ScGaO3 (Pm-3m)

ScGaO3 was derived from ScInO3 (Pm-3m; itself made from LaAlO3 by substitution) by replacing In by Ga.

The geometry is from PBEsol (VASP, 520 eV cutoff) under symmetry constraints. Single-point runs followed with r2SCAN (VASP). Values from the machine-learned potential MACE-MPA-0 follow a separate relaxation.

Computing times, on virtual CPUs of a shared server
Method | k-points | One run
PBEsol (VASP) | 10×10×10 | 45 s on 1 CPU
r2SCAN (VASP) | 10×10×10 | 2.4 min on 1 CPU
MACE-MPA-0 | n/a | under 1 s on 1 CPU
One run is the wall time to compute the 5-atom cell from scratch, at fixed geometry with those k-points, plus any analysis of its bands, orbitals and charges, which differs between methods.

A machine-learned potential finds that this structure, once disturbed, distorts and gains at least 998 meV per atom. The density of states is a broadened average over interpolated bands, and can be 20% or more from the value at the Fermi level itself.

The crystal is cubic (Pm-3m). Its primitive cell in POSCAR format:
ScGaO3
1.0
4.0168 0 0
0 4.0168 0
0 0 4.0168
O Sc Ga
3 1 1
Direct
0 0.5 0
0 0 0.5
0.5 0 0
0 0 0
0.5 0.5 0.5

At 0 K, MACE-MPA-0 finds it unstable, with imaginary vibration at the zone centre (down to 231i cm⁻¹).

Property | Method and value
Formation energy (eV/atom) | PBEsol gives −1.543, MACE-MPA-0 gives −1.702
Volume per atom (Å³) | PBEsol gives 12.96, MACE-MPA-0 gives 13.95
Bulk modulus (GPa) | PBEsol gives 120
Density of states at E_F (states/eV per atom) | PBEsol gives 0.96, r2SCAN gives 0.81
Shear modulus (GPa) | PBEsol gives 18

It has no band gap in PBEsol, and the states at the Fermi level are mainly O p.